Relaxed structures: Ba2YbB2O6Cl

One point defect at a time was put into Ba2YbB2O6Cl: B vacancy (site 1 of 2); O vacancy (site 4 of 4). The perfect cell has 48 atoms. Its lattice was held, and the atoms relaxed.

Ba2YbB2O6Cl (P21/m), relaxed in r2SCAN:
{"group": "P2_1/m", "cell": {"a": 6.415, "b": 5.288, "c": 11.241, "beta": 96.29}, "sites": [["B", "2e", 0.2123, 0.25, 0.0715], ["B", "2e", 0.3767, 0.25, 0.7277], ["Ba", "2e", 0.0912, 0.75, 0.2046], ["Ba", "2e", 0.3438, 0.75, 0.5762], ["Cl", "2e", 0.1487, 0.25, 0.4132], ["O", "2e", 0.0071, 0.25, 0.0893], ["O", "2e", 0.4755, 0.75, 0.3518], ["O", "4f", 0.2904, 0.0273, 0.7644], ["O", "4f", 0.3274, 0.03, 0.066], ["Yb", "2e", 0.3465, 0.75, 0.9142]]}

Ba2YbB2O6Cl (P21/m), relaxed in PBEsol:
{"group": "P2_1/m", "cell": {"a": 6.374, "b": 5.262, "c": 11.15, "beta": 96.49}, "sites": [["B", "2e", 0.2117, 0.25, 0.0728], ["B", "2e", 0.3772, 0.25, 0.7263], ["Ba", "2e", 0.0904, 0.75, 0.2054], ["Ba", "2e", 0.3424, 0.75, 0.575], ["Cl", "2e", 0.1497, 0.25, 0.4154], ["O", "2e", 0.0055, 0.25, 0.0922], ["O", "2e", 0.4714, 0.75, 0.3525], ["O", "4f", 0.2889, 0.0259, 0.7625], ["O", "4f", 0.3271, 0.0281, 0.0667], ["Yb", "2e", 0.3468, 0.75, 0.9139]]}

A neutral B vacancy (site 1 of 2) in Ba2YbB2O6Cl (P21/m), 48-atom cell, relaxed in r2SCAN:
47
Lattice="-6.4155 5.2877 0.006 -6.4155 -5.2877 0.006 5.195 0 11.1683" pbc="T T T"
O -10.747 0.173 0.728
O -4.331 2.471 0.722
B -5.087 -3.96 0.818
O -4.34 -2.798 0.773
O -4.34 0.154 0.773
B -5.087 1.316 0.818
Yb -8.669 1.329 0.918
Yb -2.253 1.314 0.912
O -6.419 -3.976 1.055
O -6.419 1.332 1.055
O -2.066 -2.006 2.328
O -2.066 -0.638 2.328
Ba -5.879 3.966 2.306
Ba -5.995 -1.322 2.407
O -8.561 -0.115 2.658
O -2.145 2.759 2.652
B -9.12 -1.322 3.086
O -3.76 3.966 3.954
O -4.17 -1.322 4.272
Ba -2.926 -3.625 4.636
Ba -2.926 0.981 4.636
Cl 0.261 1.139 4.619
Cl -6.154 1.505 4.625
Ba -4.906 3.966 6.403
Ba -5.155 -1.322 6.498
Cl -1.739 -1.322 6.682
Cl -1.794 3.966 6.715
O -3.906 -3.937 7.175
O -3.906 1.293 7.175
B -4.89 1.33 8.127
B 1.525 1.314 8.121
O 0.956 0.131 8.546
O -5.476 0.17 8.607
O -5.459 2.513 8.552
O 0.939 2.474 8.601
Ba -1.559 -3.944 8.807
Ba -1.559 1.301 8.807
Yb -5.272 -1.322 10.237
O -1.105 -1.322 10.178
Yb 1.144 -1.322 10.221
O -1.105 3.966 10.218
B -2.433 -1.322 10.399
O 3.222 -0.157 10.402
O -3.193 2.801 10.408
B -2.444 3.966 10.37
O -3.181 -2.487 10.463
O -3.181 -0.157 10.463

A neutral B vacancy (site 1 of 2) in Ba2YbB2O6Cl (P21/m), 48-atom cell, relaxed in PBEsol:
47
Lattice="-6.3741 5.2616 0.0165 -6.3741 -5.2616 0.0165 5.1432 0 11.0658" pbc="T T T"
O -4.3 2.468 0.739
B -5.057 -3.941 0.839
O -4.315 -2.773 0.781
O -4.315 0.143 0.781
O -10.674 0.163 0.756
B -5.057 1.31 0.839
Yb -8.612 1.324 0.933
Yb -2.238 1.306 0.916
O -6.388 -3.958 1.098
O -6.388 1.327 1.098
O -2.057 -1.994 2.316
O -2.057 -0.636 2.316
Ba -5.841 3.946 2.303
Ba -5.964 -1.315 2.4
O -8.5 -0.106 2.679
O -2.126 2.737 2.662
B -9.065 -1.315 3.099
O -3.764 3.946 3.942
O -4.16 -1.315 4.238
Ba -2.917 -3.588 4.616
Ba -2.917 0.958 4.616
Cl 0.251 1.129 4.596
Cl -6.123 1.502 4.612
Ba -4.892 3.946 6.345
Ba -5.165 -1.315 6.433
Cl -1.741 -1.315 6.609
Cl -1.81 3.946 6.682
O -3.873 -3.909 7.1
O -3.873 1.278 7.1
B -4.871 1.319 8.043
B 1.503 1.312 8.027
O 0.931 0.128 8.449
O -5.467 0.158 8.517
O -5.443 2.503 8.466
O 0.907 2.472 8.501
Ba -1.561 -3.921 8.724
Ba -1.561 1.291 8.724
O -1.102 -1.315 10.058
Yb 1.126 -1.315 10.128
O -1.095 3.946 10.125
Yb -5.249 -1.315 10.159
B -2.429 -1.315 10.3
O 3.189 -0.146 10.298
O -3.185 2.777 10.315
B -2.437 3.946 10.276
O -3.174 -2.485 10.373
O -3.174 -0.145 10.373
